Relaxed structures: Mg4Au3Ga

Films of Mg4Au3Ga with (110) faces were cut to different thicknesses. Each has the bulk's composition, and bare surfaces. The in-plane lattice was held at the bulk's, and all atoms relaxed.

Mg4Au3Ga (P4/mmm), relaxed in PBEsol:
{"group": "P4/mmm", "cell": {"a": 3.298, "c": 12.94}, "sites": [["Au", "1c", 0.5, 0.5, 0], ["Au", "2h", 0.5, 0.5, 0.2486], ["Ga", "1d", 0.5, 0.5, 0.5], ["Mg", "2g", 0, 0, 0.1234], ["Mg", "2g", 0, 0, 0.3684]]}

The (110) surface of Mg4Au3Ga (P4/mmm), 4.6 Å film, relaxed in r2SCAN:
16
Lattice="12.9943 0 0 0 4.6743 0 0 0 15.3127" pbc="T T F"
Ga 6.497 0 6.345
Mg 4.849 2.337 6.41
Mg 8.145 2.337 6.41
Mg 1.64 2.337 6.479
Mg 11.354 2.337 6.479
Au 0 0 6.614
Au 3.318 0 6.602
Au 9.677 0 6.602
Au 0 2.337 8.698
Au 3.318 2.337 8.711
Au 9.677 2.337 8.711
Mg 1.64 0 8.834
Mg 11.354 0 8.834
Mg 4.849 0 8.903
Mg 8.145 0 8.903
Ga 6.497 2.337 8.968

The (110) surface of Mg4Au3Ga (P4/mmm), 4.6 Å film, relaxed in PBEsol:
16
Lattice="12.9379 0 0 0 4.6639 0 0 0 15.3127" pbc="T T F"
Mg 4.847 2.332 6.227
Mg 8.091 2.332 6.227
Mg 1.66 2.332 6.463
Mg 11.278 2.332 6.463
Ga 6.469 0 6.635
Au 0 0 6.675
Au 3.417 0 6.688
Au 9.521 0 6.688
Au 0 2.332 8.638
Au 3.417 2.332 8.625
Au 9.521 2.332 8.625
Ga 6.469 2.332 8.677
Mg 1.66 0 8.85
Mg 11.278 0 8.85
Mg 4.847 0 9.086
Mg 8.091 0 9.086

The (110) surface of Mg4Au3Ga (P4/mmm), 6.9 Å film, relaxed in r2SCAN:
24
Lattice="12.9943 0 0 0 4.6743 0 0 0 17.6254" pbc="T T F"
Ga 6.497 0 6.326
Mg 4.84 2.337 6.358
Mg 8.154 2.337 6.358
Mg 1.654 2.337 6.531
Mg 11.341 2.337 6.531
Au 3.295 0 6.597
Au 9.699 0 6.597
Au 0 0 6.671
Mg 1.686 0 8.813
Mg 4.902 0 8.813
Mg 8.092 0 8.813
Mg 11.308 0 8.813
Au 0 2.337 8.813
Au 3.403 2.337 8.813
Ga 6.497 2.337 8.813
Au 9.591 2.337 8.813
Au 0 0 10.954
Au 3.295 0 11.029
Au 9.699 0 11.029
Mg 1.654 2.337 11.094
Mg 11.341 2.337 11.094
Ga 6.497 0 11.3
Mg 4.84 2.337 11.268
Mg 8.154 2.337 11.268

The (110) surface of Mg4Au3Ga (P4/mmm), 6.9 Å film, relaxed in PBEsol:
24
Lattice="12.9379 0 0 0 4.6639 0 0 0 17.6254" pbc="T T F"
Ga 6.469 0 6.346
Mg 4.798 2.332 6.352
Mg 8.14 2.332 6.352
Mg 1.638 2.332 6.522
Mg 11.3 2.332 6.522
Au 3.266 0 6.603
Au 9.672 0 6.603
Au 0 0 6.672
Mg 1.669 0 8.813
Mg 4.87 0 8.813
Mg 8.068 0 8.813
Mg 11.269 0 8.813
Au 0 2.332 8.813
Au 3.371 2.332 8.813
Ga 6.469 2.332 8.813
Au 9.567 2.332 8.813
Au 0 0 10.954
Au 3.266 0 11.022
Au 9.672 0 11.022
Mg 1.638 2.332 11.104
Mg 11.3 2.332 11.104
Ga 6.469 0 11.279
Mg 4.798 2.332 11.274
Mg 8.14 2.332 11.274

The (110) surface of Mg4Au3Ga (P4/mmm), 9.3 Å film, relaxed in r2SCAN:
32
Lattice="12.9943 0 0 0 4.6743 0 0 0 19.9382" pbc="T T F"
Mg 1.58 2.337 6.424
Mg 4.745 2.337 6.369
Mg 8.25 2.337 6.369
Mg 11.415 2.337 6.424
Ga 6.497 0 6.526
Au 0 0 6.579
Au 3.216 0 6.608
Au 9.779 0 6.608
Ga 6.497 2.337 8.638
Au 0 2.337 8.768
Au 3.259 2.337 8.751
Au 9.735 2.337 8.751
Mg 1.601 0 8.86
Mg 4.81 0 8.868
Mg 8.184 0 8.868
Mg 11.394 0 8.86
Mg 1.601 2.337 11.078
Mg 4.81 2.337 11.07
Mg 8.184 2.337 11.07
Mg 11.394 2.337 11.078
Au 0 0 11.17
Au 3.259 0 11.187
Au 9.735 0 11.187
Ga 6.497 0 11.3
Au 3.216 2.337 13.33
Au 9.779 2.337 13.33
Au 0 2.337 13.359
Ga 6.497 2.337 13.412
Mg 1.58 0 13.515
Mg 11.415 0 13.515
Mg 4.745 0 13.569
Mg 8.25 0 13.569

The (110) surface of Mg4Au3Ga (P4/mmm), 9.3 Å film, relaxed in PBEsol:
32
Lattice="12.9379 0 0 0 4.6639 0 0 0 19.9382" pbc="T T F"
Mg 4.721 2.332 6.344
Mg 8.217 2.332 6.344
Mg 1.573 2.332 6.407
Mg 11.365 2.332 6.407
Au 0 0 6.615
Au 3.195 0 6.634
Ga 6.469 0 6.553
Au 9.743 0 6.634
Ga 6.469 2.332 8.624
Au 0 2.332 8.742
Au 3.241 2.332 8.722
Au 9.697 2.332 8.722
Mg 1.595 0 8.885
Mg 4.783 0 8.888
Mg 8.155 0 8.888
Mg 11.343 0 8.885
Mg 4.783 2.332 11.05
Mg 8.155 2.332 11.05
Mg 1.595 2.332 11.053
Mg 11.343 2.332 11.053
Au 0 0 11.196
Au 3.241 0 11.216
Au 9.697 0 11.216
Ga 6.469 0 11.315
Au 0 2.332 13.323
Au 3.195 2.332 13.304
Au 9.743 2.332 13.304
Ga 6.469 2.332 13.385
Mg 1.573 0 13.531
Mg 11.365 0 13.531
Mg 4.721 0 13.594
Mg 8.217 0 13.594

The (110) surface of Mg4Au3Ga (P4/mmm), 11.6 Å film, relaxed in r2SCAN:
40
Lattice="12.9943 0 0 0 4.6743 0 0 0 22.2509" pbc="T T F"
Ga 6.497 0 6.329
Mg 4.819 2.337 6.351
Mg 8.176 2.337 6.351
Mg 1.616 2.337 6.471
Mg 11.379 2.337 6.471
Au 0 0 6.624
Au 3.245 0 6.572
Au 9.75 0 6.572
Ga 6.497 2.337 8.741
Mg 1.637 0 8.847
Mg 4.852 0 8.783
Mg 8.142 0 8.783
Mg 11.358 0 8.847
Au 0 2.337 8.81
Au 3.31 2.337 8.776
Au 9.684 2.337 8.776
Au 0 0 11.125
Au 3.303 0 11.125
Ga 6.497 0 11.125
Au 9.691 0 11.125
Mg 1.639 2.337 11.125
Mg 4.822 2.337 11.125
Mg 8.173 2.337 11.125
Mg 11.355 2.337 11.125
Mg 1.637 0 13.404
Mg 11.358 0 13.404
Au 0 2.337 13.441
Mg 4.852 0 13.468
Mg 8.142 0 13.468
Au 3.31 2.337 13.474
Ga 6.497 2.337 13.51
Au 9.684 2.337 13.474
Au 0 0 15.627
Au 3.245 0 15.679
Au 9.75 0 15.679
Mg 1.616 2.337 15.78
Mg 11.379 2.337 15.78
Ga 6.497 0 15.922
Mg 4.819 2.337 15.899
Mg 8.176 2.337 15.899

The (110) surface of Mg4Au3Ga (P4/mmm), 11.6 Å film, relaxed in PBEsol:
40
Lattice="12.9379 0 0 0 4.6639 0 0 0 22.2509" pbc="T T F"
Mg 4.767 2.332 6.349
Mg 8.171 2.332 6.349
Ga 6.469 0 6.375
Mg 1.599 2.332 6.453
Mg 11.339 2.332 6.453
Au 0 0 6.635
Au 3.209 0 6.591
Au 9.729 0 6.591
Ga 6.469 2.332 8.749
Mg 4.811 0 8.798
Mg 8.127 0 8.798
Au 0 2.332 8.796
Au 3.274 2.332 8.769
Au 9.664 2.332 8.769
Mg 1.619 0 8.854
Mg 11.319 0 8.854
Au 0 0 11.125
Au 3.264 0 11.125
Ga 6.469 0 11.125
Au 9.674 0 11.125
Mg 1.619 2.332 11.125
Mg 4.775 2.332 11.125
Mg 8.163 2.332 11.125
Mg 11.319 2.332 11.125
Mg 1.619 0 13.397
Mg 11.319 0 13.397
Mg 4.811 0 13.453
Mg 8.127 0 13.453
Au 0 2.332 13.455
Au 3.274 2.332 13.482
Ga 6.469 2.332 13.502
Au 9.664 2.332 13.482
Au 0 0 15.616
Au 3.209 0 15.66
Au 9.729 0 15.66
Mg 1.599 2.332 15.798
Mg 11.339 2.332 15.798
Ga 6.469 0 15.876
Mg 4.767 2.332 15.902
Mg 8.171 2.332 15.902
